Crystal record: MgCdZn2S4 (R3m)

The starting structure is that of ZnS (R3m), with 1/4 of the Zn replaced by Mg and 1/4 of the Zn replaced by Cd in one ordered arrangement.

How was it computed?
The geometry is from PBEsol (VASP, 450 eV cutoff) under symmetry constraints. Single-point runs followed with the hybrid HSE06 (VASP). Values from the machine-learned potential PET-OMAD-S follow a separate relaxation.

Computing times, on virtual CPUs of a shared server
Method | k-points | One run
PBEsol (VASP) | 8×8×8 | 3.7 min on 1 CPU
HSE06 (VASP) | 4×4×4 | 7 min on 12 CPUs
PET-OMAD-S | n/a | under 1 s on 1 CPU
One run is the wall time to compute the 8-atom cell from scratch, at fixed geometry with those k-points, plus any analysis of its bands, orbitals and charges, which differs between methods.

The formation energy's elemental references include the S8 molecule.

What does the calculation predict?
Property | PBEsol | HSE06 | PET-OMAD-S
Band gap (eV) | 1.59 | 2.86 | n/a
Formation energy (eV/atom) | −0.890 | n/a | −0.903
Volume per atom (Å³) | 21.39 | n/a | 21.38
Bulk modulus (GPa) | 67 | n/a | 65
Harmonic-mean electron mass (m_e) | 0.172 | n/a | n/a
Harmonic-mean hole mass (m_e) | 0.50 | n/a | n/a
Shear modulus (GPa) | 23 | n/a | 23
Debye temperature from elasticity (K) | 297 | n/a | 296

In PBEsol the gap is direct; the valence edge is mainly S p; the conduction edge is mainly S s and Zn s.

What is known of its stability?
At 0 K, PBEsol finds no imaginary vibration at the zone centre.

Where are the atoms?
Trigonal, R3m (No. 160, hexagonal axes), with a = 3.917 Å, c = 38.645 Å
Mg 3a (0, 0, 0.4167)
S 3a (0, 0, 0.3533), 3a (0, 0, 0.1052), 3a (0, 0, 0.5171), 3a (0, 0, 0.9418)
Zn 3a (0, 0, 0.0016), 3a (0, 0, 0.1652)
Cd 3a (0, 0, 0.5822)

Mg has 4 S at 2.41 to 2.45 Å; Zn has 4 S at 2.31 to 2.37 Å; Cd has 4 S at 2.48 to 2.52 Å.